Crystal record: H4Zn4SiGeO10 (Cm)

H4Zn4SiGeO10 was built from H2Zn2SiO5 (Imm2) by replacing 50% of the Si by Ge in an ordered pattern.

How was it computed?
r2SCAN: meta-GGA DFT (our DFT code), gave the structure
HSE06@PBE: hybrid DFT (GPAW), at the r2SCAN geometry
PBEsol: plane-wave DFT (our DFT code), relaxed for itself

Computing times, on virtual CPUs of a shared Intel Xeon (Granite Rapids) server
Method | k-points | One run
r2SCAN (our DFT code) | 5×5×5 | 4.1 min on 2 CPUs
PBEsol (our DFT code) | 5×5×5 | 4.6 min on 1 CPU
LAK (VASP) | 5×5×5 | not given
HSE06@PBE (GPAW) | 3×3×3 | not given
One run is the wall time to compute the 20-atom cell from scratch, at fixed geometry with those k-points, plus any analysis of its bands, orbitals and charges, which differs between methods.

Where are the atoms?
data_H4Zn4SiGeO10
_symmetry_space_group_name_H-M 'Cm'
_symmetry_Int_Tables_number 8
_cell_length_a 11.917
_cell_length_b 8.534
_cell_length_c 5.127
_cell_angle_alpha 90
_cell_angle_beta 114.67
_cell_angle_gamma 90
loop_
_atom_site_label
_atom_site_fract_x
_atom_site_fract_y
_atom_site_fract_z
H1 0.4997 0.3766 0.3257
H2 0.4981 0.4121 0.8488
O1 0.2101 0.3291 0.0705
O2 0.2918 0.1574 0.652
O3 0.6625 0 0.4938
O4 0.3382 0 0.1383
O5 0.0001 0.1967 0.47
O6 0.4954 0 0.8766
O7 0.9977 0 0.9684
Ge1 0.6478 0 0.1421
Si1 0.352 0 0.8368
Zn1 0.1622 0.2923 0.663
Zn2 0.3413 0.1979 0.3387

What does the calculation predict?
Band gap (eV): r2SCAN gives 3.51, HSE06@PBE gives 4.94, PBEsol gives 2.85
Formation energy (eV/atom): r2SCAN gives −1.692, PBEsol gives −1.595
Volume per atom (Å³): r2SCAN gives 11.85, PBEsol gives 11.80
Mean static permittivity: r2SCAN gives 6.1

In r2SCAN the gap is indirect; the valence edge is mainly O p; the conduction edge is mainly Zn s and O s.

What is known of its stability?
At 0 K, r2SCAN finds no imaginary vibration at the zone centre, though PBEsol finds a vibration that is very soft or unstable.